Crystal record: NaBaAs (F-43m)

NaBaAs was modelled from NaBaSb (F-43m) by replacing Sb by As.

r2SCAN: meta-GGA DFT (VASP), gave the structure
HSE06: hybrid DFT (VASP), at the r2SCAN geometry

Computing times, on virtual CPUs of a shared Intel Xeon server
Method | k-points | One run
r2SCAN (VASP) | 6×6×6 | not given
MGGAC (VASP) | 6×6×6 | not given
MS2 (GPAW) | 6×6×6 | 41 s on 2 CPUs
HSE06 (VASP) | 4×4×4 | not given
SCAN0 (VASP) | 4×4×4 | not given
RPA@r2SCAN (VASP) | n/a | not given
One run is the wall time to compute the 3-atom cell from scratch, at fixed geometry with those k-points, plus any analysis of its bands, orbitals and charges, which differs between methods. The RPA's time for a cell covers about twenty starts of its program, on the primitive cell and several k-meshes, which count as one run.

For the thermal conductivity, force constants were fitted to randomly displaced supercells, with k-meshes of their own, for the phonons' Boltzmann equation with three-phonon, four-phonon and isotope scattering. The crystal is perfect, ordered and at its 0 K volume, and conduction and scattering by electrons are left out. With r2SCAN or PBEsol, half of about 90 measured crystals came within a fifth and nine in ten within a factor of 2, not counting the softest and most anharmonic, for which no value is given. Heat that tunnels between modes is added, by Wigner's formula. Where no program gave Born charges under r2SCAN, PBEsol's were used, which in eleven tests changed a value by up to 4%. Where vibrations are sensitive to thermal motion, as here, PBEsol has typically come out a sixth too low. A learned potential lacks long-range dipole forces, and is typically 10 to 25% from DFT.

The crystal is cubic (F-43m). Its primitive cell in extended XYZ format, in Å:
3
Lattice="0 3.7423 3.7423 3.7423 0 3.7423 3.7423 3.7423 0" pbc="T T T"
Na 0 0 0
As 5.613 5.613 5.613
Ba 3.742 3.742 3.742

At 0 K, PBEsol in the program VASP finds no imaginary vibration at the zone centre. The RPA's numerical error is about 5 meV per atom in a crystal with a clear gap and 15 in one without, or at times three times that, so it doesn't resolve smaller differences. In RPA@r2SCAN (VASP), at the r2SCAN geometry, this crystal's formation energy from the elements is −0.991 eV/atom.

Property | Method and value
Band gap (eV) | r2SCAN gives 1.37, HSE06 gives 1.58
Formation energy (eV/atom) | r2SCAN gives −1.030
Volume per atom (Å³) | r2SCAN gives 34.94
Mean lattice thermal conductivity at 300 K (W/(m K)) | r2SCAN gives 1.71

In r2SCAN the gap is indirect; the valence edge is mainly As p; the conduction edge is mainly As s and Na s. SCAN0 typically makes a semiconductor's gap 0.7 eV too wide. The hybrid SCAN0 in the program VASP disagrees on the band gap, giving 2.39 eV. All-electron PBEsol+SOC in the program Elk disagrees on the band gap, giving 0.80 eV.